Ag5Cl4Br (C2/m)

The starting structure is that of AgCl (Fm-3m), with 1/5 of the Cl replaced by Br in one ordered arrangement.

How was it computed?
VASP relaxed the cell in PBEsol, with PBE PAW potentials (Cl, Br, Ag), a 450 eV cutoff, Gaussian smearing of 0.02 eV. A copy was also relaxed with the machine-learned potential MACE-MPA-0.

Computing times, on virtual CPUs of a shared server
Method | k-points | One run
PBEsol (VASP) | 7×7×7 | 3.4 min on 4 CPUs
MACE-MPA-0 | n/a | under 1 s on 1 CPU
One run is the wall time to compute the 10-atom cell from scratch, at fixed geometry with those k-points, plus any analysis of its bands, orbitals and charges, which differs between methods.

The formation energy's elemental references include the Br2 molecule.

Where are the atoms?
The crystal is monoclinic, C2/m (No. 12), with a = 12.855 Å, b = 3.893 Å, c = 9.499 Å, β = 119.4°. Its sites are Cl 4i (0.3991, 0, 0.095), 4i (0.1990, 0, 0.296); Br 2c (0, 0, 1/2); Ag 2a (0, 0, 0), 4i (0.7989, 0, 0.194), 4i (0.3953, 0, 0.605).

What is known of its stability?
At 0 K, PBEsol finds no imaginary vibration at the zone centre, though MACE-MPA-0 finds a vibration that is very soft or unstable.

What does the calculation predict?
Band gap (eV): PBEsol gives 0.65
Formation energy (eV/atom): PBEsol gives −0.408, MACE-MPA-0 gives −0.514
Volume per atom (Å³): PBEsol gives 20.71, MACE-MPA-0 gives 22.83
Bulk modulus (GPa): MACE-MPA-0 gives 41
Harmonic-mean electron mass (m_e): PBEsol gives 0.235
Highest TO phonon at Γ (cm⁻¹): PBEsol gives 188, MACE-MPA-0 gives 178

In PBEsol the gap is indirect; the valence edge is mainly Ag d and Cl p; the conduction edge is mainly Ag s and Cl s. The tight-binding model GFN1-xTB disagrees on the band gap, giving 1.74 eV. Local-orbital vdW-DF-cx in the program SIESTA disagrees on the band gap, giving 1.00 eV.